Relaxed structures: AuCuSb

Biaxial strain was applied to AuCuSb in the (001) plane. Positive strain is tensile. Indices refer to the conventional cell of the ordered crystal (Pmm2). On the tetragonal axes of the simpler crystal in which Cu and Au aren't told apart, (001) is of the type {001}. The atoms and the rest of the lattice relaxed, so that the only stress is the imposed one.

AuCuSb (Pmm2), -0.5% biaxial strain in the (001) plane, relaxed in PBEsol:
{"group": "Pmm2", "cell": {"a": 4.031, "b": 4.189, "c": 6.485}, "sites": [["Au", "1a", 0, 0, 0.9891], ["Au", "1b", 0, 0.5, 0.2756], ["Cu", "1c", 0.5, 0, 0.73], ["Cu", "1d", 0.5, 0.5, 0.9841], ["Sb", "1b", 0, 0.5, 0.6988], ["Sb", "1c", 0.5, 0, 0.3224]]}

AuCuSb (Pmm2), -1% biaxial strain in the (001) plane, relaxed in PBEsol:
{"group": "Pmm2", "cell": {"a": 4.011, "b": 4.168, "c": 6.535}, "sites": [["Au", "1a", 0, 0, 0.9892], ["Au", "1b", 0, 0.5, 0.2752], ["Cu", "1c", 0.5, 0, 0.7297], ["Cu", "1d", 0.5, 0.5, 0.9836], ["Sb", "1b", 0, 0.5, 0.6976], ["Sb", "1c", 0.5, 0, 0.3247]]}

AuCuSb (Pmm2), -1.5% biaxial strain in the (001) plane, relaxed in PBEsol:
{"group": "Pmm2", "cell": {"a": 3.99, "b": 4.147, "c": 6.585}, "sites": [["Au", "1a", 0, 0, 0.9893], ["Au", "1b", 0, 0.5, 0.2746], ["Cu", "1c", 0.5, 0, 0.7295], ["Cu", "1d", 0.5, 0.5, 0.9833], ["Sb", "1b", 0, 0.5, 0.6963], ["Sb", "1c", 0.5, 0, 0.327]]}

AuCuSb (Pmm2), -1.5% biaxial strain in the (001) plane, other dimensions held, relaxed in PBEsol:
{"group": "Pmm2", "cell": {"a": 3.99, "b": 4.147, "c": 6.441}, "sites": [["Au", "1a", 0, 0, 0.9891], ["Au", "1b", 0, 0.5, 0.2767], ["Cu", "1c", 0.5, 0, 0.7284], ["Cu", "1d", 0.5, 0.5, 0.9841], ["Sb", "1b", 0, 0.5, 0.6977], ["Sb", "1c", 0.5, 0, 0.3239]]}
